Crystal record: Sn2PbSi (P21/m)

Sn2PbSi was derived from Sn2GeSi (P21/m; itself made from Si by substitution) by replacing Ge by Pb.

Our DFT code relaxed the cell in r2SCAN, with our DFT code's soft PAW datasets, plane waves to 500 eV, Gaussian smearing of 0.1 eV. A copy was also relaxed with the machine-learned potential MACE-MPA-0.

Computing times, on virtual CPUs of a shared Intel Xeon (Granite Rapids) server
Method | k-points | One run
r2SCAN (our DFT code) | 5×8×5 | 3.6 min on 2 CPUs
r2SCAN+rVV10 (VASP) | 5×8×5 | not given
MACE-MPA-0 | n/a | under 1 s on 1 CPU
One run is the wall time to compute the 8-atom cell from scratch, at fixed geometry with those k-points, plus any analysis of its bands, orbitals and charges, which differs between methods.

The density of states is a broadened average over interpolated bands, and can be 20% or more from the value at the Fermi level itself.

data_Sn2PbSi
_symmetry_space_group_name_H-M 'P21/m'
_symmetry_Int_Tables_number 11
_cell_length_a 7.863
_cell_length_b 4.468
_cell_length_c 7.873
_cell_angle_alpha 90
_cell_angle_beta 109.84
_cell_angle_gamma 90
loop_
_atom_site_label
_atom_site_fract_x
_atom_site_fract_y
_atom_site_fract_z
Si1 0.1919 0.25 0.8149
Pb1 0.1715 0.75 0.3094
Sn1 0.3096 0.25 0.1662
Sn2 0.6945 0.25 0.2963

Property | Method and value
Formation energy (eV/atom) | r2SCAN gives 0.183, MACE-MPA-0 gives 0.211
Volume per atom (Å³) | r2SCAN gives 32.52, MACE-MPA-0 gives 33.04
Bulk modulus (GPa) | MACE-MPA-0 gives 35
Density of states at E_F (states/eV per atom) | r2SCAN gives 0.07
Highest phonon at Γ (cm⁻¹) | r2SCAN gives 327, MACE-MPA-0 gives 265

It has no band gap in r2SCAN, and the states at the Fermi level are mainly Sn p and Pb p. Local-orbital LDA in the program CP2K disagrees on the volume per atom, giving 30.16 Å³.

At 0 K, r2SCAN finds no imaginary vibration at the zone centre. In r2SCAN it is unstable against its elements.